Li6VBr8 (Fm-3m)

Li6VBr8 was derived from Li6VCl8 (Fm-3m) by replacing Cl by Br.

r2SCAN: meta-GGA DFT (VASP), gave the structure
LDA: plane-wave DFT (VASP), relaxed for itself
PET-OMat-S: machine-learned potential, relaxed for itself
PBEsol: plane-wave DFT (GPAW), at the r2SCAN geometry

Computing times, on virtual CPUs of a shared server
Method | k-points | One run
r2SCAN (VASP) | 5×5×5 | not given
r2SCAN (GPAW) | 5×5×5 | 8.8 min on 8 CPUs
LDA (VASP) | 5×5×5 | not given
PBEsol (GPAW) | 5×5×5 | 3.4 min on 2 CPUs
rSCAN (VASP) | 5×5×5 | not given
PET-OMat-S | n/a | under 1 s on 1 CPU
One run is the wall time to compute the 15-atom cell from scratch, at fixed geometry with those k-points, plus any analysis of its bands, orbitals and charges, which differs between methods.

The formation energy's elemental references include the Br2 molecule. The spins were started parallel, and another order may lie lower.

Band gap (eV): r2SCAN gives 2.39, LDA gives 1.00, PBEsol gives 1.20
Formation energy (eV/atom): r2SCAN gives −1.764, LDA gives −1.649, PET-OMat-S gives −1.522
Spin moment per atom (μB): r2SCAN gives 0.20, LDA gives 0.20, PBEsol gives 0.20
Volume per atom (Å³): r2SCAN gives 21.63, LDA gives 19.82, PET-OMat-S gives 22.29
Bulk modulus (GPa): PET-OMat-S gives 23
Harmonic-mean electron mass (m_e): r2SCAN gives 1.271, LDA gives 1.012

In r2SCAN the valence edge is mainly V d; the conduction edge is mainly V d.

At 0 K, PET-OMat-S finds no imaginary vibration at the zone centre.

data_Li6VBr8
_symmetry_space_group_name_H-M 'Fm-3m'
_symmetry_Int_Tables_number 225
_cell_length_a 10.908
_cell_length_b 10.908
_cell_length_c 10.908
_cell_angle_alpha 90
_cell_angle_beta 90
_cell_angle_gamma 90
loop_
_atom_site_label
_atom_site_fract_x
_atom_site_fract_y
_atom_site_fract_z
Li1 0 0.25 0.25
Br1 0 0 0.2428
Br2 0.25 0.25 0.25
V1 0 0 0

Li has 6 Br at 2.73 Å; V has 6 Br at 2.65 Å.